Relaxed structures: CoFe

In CoFe, every Fe atom was replaced by Al, Mo or Pd. Each began in the structure of CoFe, and the atoms and the lattice relaxed within its symmetry.

CoMo (Pm-3m), spin-polarized, unstable to distortion according to a learned potential, relaxed in PBE (VASP):
{"group": "Pm-3m", "cell": {"a": 3.001}, "sites": [["Co", "1a", 0, 0, 0], ["Mo", "1b", 0.5, 0.5, 0.5]]}

CoAl (Pm-3m), held on the lattice of CoFe, spin-polarized, relaxed in LDA (GPAW):
{"group": "Pm-3m", "cell": {"a": 2.771}, "sites": [["Al", "1b", 0.5, 0.5, 0.5], ["Co", "1a", 0, 0, 0]]}
